Crystal record: V2GaB (P63/mmc)

V2GaB was modelled from V2GaC (P63/mmc) by replacing C by B.

Method
Structure relaxed by r2SCAN in our DFT code. Also run on that structure: RPA@r2SCAN (VASP). Relaxed separately: the hybrid HSE06 (our DFT code) and PBEsol (our DFT code).

Computing times, on virtual CPUs of a shared AMD EPYC server
Method | k-points | One run
r2SCAN (our DFT code) | 14×14×3 | 33 s on 1 CPU
r2SCAN (VASP) | 14×14×3 | not given
PBEsol (our DFT code) | 14×14×3 | 20 s on 1 CPU
v2-sregTM (VASP) | 14×14×3 | not given
r2SCAN+SOC (our DFT code) | 14×14×3 | 75 s on 1 CPU
HSE06 (our DFT code) | 11×11×3 | 45 s on 4 CPUs
RPA@r2SCAN (VASP) | n/a | not given
PBEsol+DMFT (w2dynamics) | 18×18×4 | not given
One run is the wall time to compute the 8-atom cell from scratch, at fixed geometry with those k-points, plus any analysis of its bands, orbitals and charges, which differs between methods. The RPA's time for a cell covers about twenty starts of its program, on the primitive cell and several k-meshes, which count as one run. DMFT's k-points and times are for primitive cells, which can have fewer atoms, and one run covers its bands and all the iterations of its loop.

The RPA's numerical error is about 5 meV per atom in a crystal with a clear gap and 15 in one without, or at times three times that, so it doesn't resolve smaller differences. HSE06 tends to make a metal's bands too wide and its moments too large, so a GGA is often nearer to measurement. The density of states is a broadened average over interpolated bands, and can be 20% or more from the value at the Fermi level itself.

Properties
Property | Method and value
Formation energy (eV/atom) | r2SCAN gives −0.413, HSE06 gives −0.466, PBEsol gives −0.400, RPA@r2SCAN gives −0.375
Volume per atom (Å³) | r2SCAN gives 12.34, HSE06 gives 12.16, PBEsol gives 12.15
Bulk modulus (GPa) | PBEsol gives 171
Density of states at E_F (states/eV per atom) | r2SCAN gives 0.34, HSE06 gives 0.25, PBEsol gives 0.35
Shear modulus (GPa) | PBEsol gives 110
Debye temperature from elasticity (K) | PBEsol gives 603
Highest phonon at Γ (cm⁻¹) | HSE06 gives 714, PBEsol gives 712

It has no band gap in r2SCAN, and the states at the Fermi level are mainly V d. It has none in HSE06 either. Dynamical mean-field theory (PBEsol+DMFT in w2dynamics; U = 4.9 eV and J = 0.64 eV on V d) describes the paramagnet at 600 K. Such results depend on U and J. The paramagnet is a Fermi liquid. It has a mass enhancement of 1.2 and no large unscreened d moment.

Stability
At 0 K, PBEsol finds no imaginary vibration at the zone centre.

Structure
{"space_group": "P63/mmc (No. 194)", "abc_angstrom": [2.967, 2.967, 12.949], "angles": [90, 90, 120], "sites": [["B", "2a", 0, 0, 0], ["V", "4f", 0.6667, 0.3333, 0.0897], ["Ga", "2c", 0.3333, 0.6667, 0.25]]}